Relaxed structures: Cr2GaC

In Cr2GaC, one Cr atom in 16 was replaced by Mn or W. All runs used one cell of 32 atoms, in which the atoms and the lattice relaxed.

Mn substituting for Cr in Cr2GaC (P63/mmc), 1 in 16, spin-polarized, relaxed in PBEsol:
{"group": "P3m1", "cell": {"a": 5.669, "c": 12.366}, "sites": [["C", "1b", "1/3", "2/3", 0.5009], ["C", "1b", "1/3", "2/3", 0.9991], ["C", "3d", 0.3325, 0.1662, 0.5004], ["C", "3d", 0.3334, 0.1667, 0.0002], ["Cr", "1a", 0, 0, 0.9151], ["Cr", "1c", "2/3", "1/3", 0.0855], ["Cr", "1c", "2/3", "1/3", 0.4144], ["Cr", "3d", 0.1663, 0.3327, 0.4156], ["Cr", "3d", 0.1671, 0.3342, 0.0847], ["Cr", "3d", 0.5007, 0.0014, 0.9149], ["Cr", "3d", 0.5014, 0.0027, 0.5848], ["Ga", "1a", 0, 0, 0.2501], ["Ga", "1c", "2/3", "1/3", 0.7498], ["Ga", "3d", 0.0007, 0.5004, 0.25], ["Ga", "3d", 0.1661, 0.3322, 0.7497], ["Mn", "1a", 0, 0, 0.5847]]}

W substituting for Cr in Cr2GaC (P63/mmc), 1 in 16, relaxed in PBEsol:
{"group": "P3m1", "cell": {"a": 5.697, "c": 12.429}, "sites": [["C", "1b", "1/3", "2/3", 0.0023], ["C", "1b", "1/3", "2/3", 0.4982], ["C", "3d", 0.3327, 0.1664, 0.0006], ["C", "3d", 0.3409, 0.1704, 0.4957], ["Cr", "1a", 0, 0, 0.9149], ["Cr", "1c", "2/3", "1/3", 0.0846], ["Cr", "1c", "2/3", "1/3", 0.4121], ["Cr", "3d", 0.0013, 0.5006, 0.9177], ["Cr", "3d", 0.0022, 0.5011, 0.5835], ["Cr", "3d", 0.1656, 0.3312, 0.0852], ["Cr", "3d", 0.1676, 0.3351, 0.413], ["Ga", "1a", 0, 0, 0.2494], ["Ga", "1c", "2/3", "1/3", 0.7511], ["Ga", "3d", 0.0006, 0.5003, 0.2488], ["Ga", "3d", 0.1725, 0.345, 0.7545], ["W", "1a", 0, 0, 0.591]]}

W substituting for Cr in Cr2GaC (P63/mmc), 1 in 16, relaxed in HSE06:
{"group": "P3m1", "cell": {"a": 5.691, "c": 12.37}, "sites": [["C", "1b", "1/3", "2/3", 0.0021], ["C", "1b", "1/3", "2/3", 0.4983], ["C", "3d", 0.3333, 0.1667, 0.001], ["C", "3d", 0.3419, 0.171, 0.4952], ["Cr", "1a", 0, 0, 0.9158], ["Cr", "1c", "2/3", "1/3", 0.0851], ["Cr", "1c", "2/3", "1/3", 0.4125], ["Cr", "3d", 0.0007, 0.5004, 0.9177], ["Cr", "3d", 0.0016, 0.5008, 0.5827], ["Cr", "3d", 0.166, 0.332, 0.0852], ["Cr", "3d", 0.1682, 0.3365, 0.4129], ["Ga", "1a", 0, 0, 0.2494], ["Ga", "1c", "2/3", "1/3", 0.7513], ["Ga", "3d", 0.0004, 0.5002, 0.2488], ["Ga", "3d", 0.1727, 0.3454, 0.7547], ["W", "1a", 0, 0, 0.591]]}
